Orthorhombic Au3AgIn3Sb2 from first principles

Au3AgIn3Sb2 was modelled from Au3AgIn3Sb2 (I-4m2; itself made from AuIn2 by substitution) by rearranging the Ag and Sb atoms into a pattern of space group C222.

Structure relaxed by r2SCAN in our DFT code. Also run on that structure: the hybrid HSE06 (our DFT code). Relaxed separately: PBEsol (our DFT code) and the machine-learned potential PET-OMAD-S.

Computing times, on virtual CPUs of a shared AMD EPYC server
Method | k-points | One run
r2SCAN (our DFT code) | 5×5×5 | 3.1 min on 2 CPUs
r2SCAN (VASP) | 5×5×5 | not given
PBEsol (our DFT code) | 5×5×5 | 2 min on 2 CPUs
r2SCAN-L (VASP) | 5×5×5 | not given
r2SCAN (our DFT code, second run) | 5×5×5 | 3.4 min on 6 CPUs
HSE06 (our DFT code) | 5×5×5 | 2.2 min on 16 CPUs
PET-OMAD-S | n/a | under 1 s on 1 CPU
One run is the wall time to compute the 18-atom cell from scratch, at fixed geometry with those k-points, plus any analysis of its bands, orbitals and charges, which differs between methods.

HSE06 tends to make a metal's bands too wide and its moments too large, so a GGA is often nearer to measurement. The density of states is a broadened average over interpolated bands, and can be 20% or more from the value at the Fermi level itself.

{"space_group": "C222 (No. 21)", "abc_angstrom": [6.558, 19.665, 6.71], "angles": [90, 90, 90], "sites": [["Ag", "4h", 0, 0.3316, 0.5], ["Sb", "4g", 0, 0.1661, 0], ["In", "4h", 0, 0.1767, 0.5], ["In", "4g", 0, 0.3358, 0], ["In", "2c", 0, 0.5, 0.5], ["In", "2a", 0, 0, 0], ["Sb", "2d", 0, 0, 0.5], ["Sb", "2b", 0, 0.5, 0], ["Au", "8l", 0.2476, 0.0853, 0.2614], ["Au", "4k", 0.25, 0.75, 0.2396]]}

Formation energy (eV/atom): r2SCAN gives −0.121, PBEsol gives −0.103, PET-OMAD-S gives −0.107
Volume per atom (Å³): r2SCAN gives 24.04, PBEsol gives 23.47, PET-OMAD-S gives 23.38
Density of states within 0.4 eV of E_F (states/eV per atom): r2SCAN gives 0.33, HSE06 gives 0.29, PBEsol gives 0.35

It has no band gap in r2SCAN. It has none in HSE06 either.

At 0 K, PET-OMAD-S finds a vibration that is very soft or unstable. In r2SCAN another ordering, of space group C2221, lies 7 meV/atom lower.